Relaxed structures: In5GaP4As2

One point defect at a time was put into In5GaP4As2: As-on-P antisite (site 1 of 4); As-on-P antisite (site 2 of 4); As interstitial. The perfect cell has 36 atoms. Its lattice was held, and the atoms relaxed.

A neutral As-on-P antisite (site 1 of 4) in In5GaP4As2 (P3m1), 36-atom cell, relaxed in r2SCAN (VASP):
{"group": "P31m", "cell": {"a": 7.209, "c": 20.552}, "sites": [["As", "1a", 0, 0, 0.2942], ["As", "1a", 0, 0, 0.632], ["As", "2b", "1/3", "2/3", 0.633], ["As", "3c", 0, 0.3354, 0.1216], ["Ga", "3c", 0, 0.3327, 0.6703], ["In", "1a", 0, 0, 0.1666], ["In", "1a", 0, 0, 0.5028], ["In", "1a", 0, 0, 0.828], ["In", "2b", "1/3", "2/3", 0.1699], ["In", "2b", "1/3", "2/3", 0.5044], ["In", "2b", "1/3", "2/3", 0.8273], ["In", "3c", 0, 0.3343, 0.9936], ["In", "3c", 0, 0.3406, 0.3377], ["P", "1a", 0, 0, 0.9525], ["P", "2b", "1/3", "2/3", 0.2943], ["P", "2b", "1/3", "2/3", 0.9516], ["P", "3c", 0, 0.3328, 0.7857], ["P", "3c", 0, 0.3347, 0.462]]}

A neutral As-on-P antisite (site 1 of 4) in In5GaP4As2 (P3m1), 36-atom cell, relaxed in PBEsol (VASP):
{"group": "P31m", "cell": {"a": 7.18, "c": 20.473}, "sites": [["As", "1a", 0, 0, 0.2942], ["As", "1a", 0, 0, 0.6319], ["As", "2b", "1/3", "2/3", 0.6331], ["As", "3c", 0, 0.3356, 0.1215], ["Ga", "3c", 0, 0.3326, 0.6702], ["In", "1a", 0, 0, 0.1666], ["In", "1a", 0, 0, 0.5026], ["In", "1a", 0, 0, 0.8282], ["In", "2b", "1/3", "2/3", 0.1702], ["In", "2b", "1/3", "2/3", 0.5044], ["In", "2b", "1/3", "2/3", 0.8272], ["In", "3c", 0, 0.3345, 0.9934], ["In", "3c", 0, 0.3409, 0.3379], ["P", "1a", 0, 0, 0.9526], ["P", "2b", "1/3", "2/3", 0.2944], ["P", "2b", "1/3", "2/3", 0.9515], ["P", "3c", 0, 0.3327, 0.7858], ["P", "3c", 0, 0.3348, 0.4621]]}

A neutral As-on-P antisite (site 2 of 4) in In5GaP4As2 (P3m1), 36-atom cell, relaxed in r2SCAN (VASP):
{"group": "P31m", "cell": {"a": 7.209, "c": 20.552}, "sites": [["As", "1a", 0, 0, 0.1227], ["As", "1a", 0, 0, 0.4611], ["As", "2b", "1/3", "2/3", 0.1218], ["As", "3c", 0, 0.6654, 0.6331], ["Ga", "1a", 0, 0, 0.67], ["Ga", "2b", "1/3", "2/3", 0.6711], ["In", "1a", 0, 0, 0.3334], ["In", "1a", 0, 0, 0.9946], ["In", "2b", "1/3", "2/3", 0.3362], ["In", "2b", "1/3", "2/3", 0.9938], ["In", "3c", 0, 0.6591, 0.5044], ["In", "3c", 0, 0.6656, 0.1694], ["In", "3c", 0, 0.6672, 0.828], ["P", "1a", 0, 0, 0.7856], ["P", "2b", "1/3", "2/3", 0.4608], ["P", "2b", "1/3", "2/3", 0.7865], ["P", "3c", 0, 0.6652, 0.2935], ["P", "3c", 0, 0.6672, 0.9524]]}

A neutral As-on-P antisite (site 2 of 4) in In5GaP4As2 (P3m1), 36-atom cell, relaxed in PBEsol (VASP):
{"group": "P31m", "cell": {"a": 7.18, "c": 20.473}, "sites": [["As", "1a", 0, 0, 0.1228], ["As", "1a", 0, 0, 0.4611], ["As", "2b", "1/3", "2/3", 0.1216], ["As", "3c", 0, 0.6652, 0.6332], ["Ga", "1a", 0, 0, 0.6696], ["Ga", "2b", "1/3", "2/3", 0.6713], ["In", "1a", 0, 0, 0.3333], ["In", "1a", 0, 0, 0.9946], ["In", "2b", "1/3", "2/3", 0.3362], ["In", "2b", "1/3", "2/3", 0.9935], ["In", "3c", 0, 0.6587, 0.5044], ["In", "3c", 0, 0.6654, 0.1695], ["In", "3c", 0, 0.6675, 0.828], ["P", "1a", 0, 0, 0.7854], ["P", "2b", "1/3", "2/3", 0.4607], ["P", "2b", "1/3", "2/3", 0.7867], ["P", "3c", 0, 0.6651, 0.2936], ["P", "3c", 0, 0.6674, 0.9523]]}

A neutral As interstitial in In5GaP4As2 (P3m1), 36-atom cell, spin-polarized, relaxed in r2SCAN (VASP):
37
Lattice="6.2433 3.6046 0 -6.2433 3.6046 0 0 0 20.552" pbc="T T T"
As -0.012 2.339 2.537
As 2.055 5.968 2.537
As -2.12 5.945 2.552
In -0.021 4.747 3.486
In 4.136 4.756 3.486
In -4.192 4.748 3.551
P -0.013 4.75 6.029
P 4.141 4.762 6.029
P -4.187 4.752 6.102
In -0.044 2.364 6.92
In 2.061 5.928 6.921
In -2.074 5.971 6.881
P -2.035 5.995 9.426
P -0.057 2.367 9.479
P 2.055 5.916 9.48
In -4.134 4.782 10.131
In -0.026 4.752 10.403
In 4.137 4.751 10.401
As 1.944 2.485 12.623
As -3.082 3.984 12.625
As 4.305 4.72 13.06
As 0.033 4.91 13.062
Ga -0.091 2.538 13.891
Ga 2.19 5.797 13.891
Ga -1.972 6.03 13.881
P -0.051 2.355 16.228
P -2.125 5.943 16.212
P 2.049 5.928 16.228
In -4.207 4.74 17.028
In -0.041 4.747 17.089
In 4.125 4.741 17.09
P 4.137 4.744 19.636
P -4.189 4.751 19.586
P -0.031 4.755 19.636
In -0.016 2.342 20.465
In -2.121 5.944 20.48
In 2.055 5.964 20.465

A neutral As interstitial in In5GaP4As2 (P3m1), 36-atom cell, spin-polarized, relaxed in PBEsol (VASP):
37
Lattice="6.2181 3.59 0 -6.2181 3.59 0 0 0 20.4726" pbc="T T T"
As -0.013 2.327 2.528
As -2.114 5.919 2.545
As 2.044 5.942 2.528
In -4.177 4.727 3.549
In -0.023 4.725 3.479
In 4.117 4.736 3.479
P -0.014 4.727 6.011
P 4.123 4.742 6.011
P -4.173 4.729 6.089
In -0.046 2.353 6.903
In -2.068 5.944 6.855
In 2.051 5.9 6.903
P -2.038 5.962 9.39
P -0.073 2.348 9.452
P 2.033 5.881 9.452
In -4.134 4.752 10.086
In -0.043 4.723 10.366
In 4.104 4.719 10.366
As 1.963 2.533 12.534
As -3.01 3.967 12.534
As -1.931 1.119 13.01
As 0.037 4.891 13.01
Ga -0.066 2.517 13.827
Ga 2.18 5.808 13.827
Ga -1.982 5.998 13.835
P -0.044 2.344 16.161
P -2.118 5.917 16.159
P 2.042 5.91 16.162
In -4.19 4.721 16.975
In -0.036 4.727 17.019
In 4.11 4.726 17.019
P -4.171 4.732 19.518
P -0.03 4.736 19.558
P 4.121 4.726 19.557
In -0.018 2.334 20.386
In -2.11 5.921 20.402
In 2.048 5.938 20.386
